Monoclinic Ca2AgGe2 from first principles

Ca2AgGe2 was modelled from Ca2CuGe2 (C2/m) by replacing Cu by Ag.

How was it computed?
r2SCAN: meta-GGA DFT (VASP), gave the structure
PBEsol: plane-wave DFT (VASP), relaxed for itself
MACE-MPA-0: machine-learned potential, relaxed for itself

Computing times, on virtual CPUs of a shared Intel Xeon server
Method | k-points | One run
r2SCAN (VASP) | 8×8×4 | 6.3 min on 16 CPUs
PBEsol (VASP) | 8×8×4 | 2.3 min on 8 CPUs
MACE-MPA-0 | n/a | under 1 s on 1 CPU
One run is the wall time to compute the 10-atom cell from scratch, at fixed geometry with those k-points, plus any analysis of its bands, orbitals and charges, which differs between methods.

The density of states is a broadened average over interpolated bands, and can be 20% or more from the value at the Fermi level itself.

Where are the atoms?
The crystal is monoclinic (C2/m). Its primitive cell in fractional coordinates:
a, b, c = 5.871, 5.871, 10.7 Å; α, β, γ = 115.88°, 115.88°, 44.88°
Ca 0.0163 0.0163 0.3301
Ca 0.9837 0.9837 0.6699
Ca 0.1869 0.1869 0.1057
Ca 0.8131 0.8131 0.8943
Ag 0.2726 0.2726 0.6517
Ag 0.7274 0.7274 0.3483
Ge 0.3699 0.3699 0.4374
Ge 0.6301 0.6301 0.5626
Ge 0.4805 0.4805 0.1092
Ge 0.5195 0.5195 0.8908

What does the calculation predict?
Property | Method and value
Formation energy (eV/atom) | r2SCAN gives −0.611, PBEsol gives −0.593, MACE-MPA-0 gives −0.558
Volume per atom (Å³) | r2SCAN gives 22.94, PBEsol gives 22.24, MACE-MPA-0 gives 23.38
Bulk modulus (GPa) | MACE-MPA-0 gives 51
Density of states at E_F (states/eV per atom) | r2SCAN gives 0.31, PBEsol gives 0.32

It has no band gap in r2SCAN, and the states at the Fermi level are mainly Ge p and Ca d.

What is known of its stability?
At 0 K, MACE-MPA-0 finds no imaginary vibration in a supercell of 40 atoms.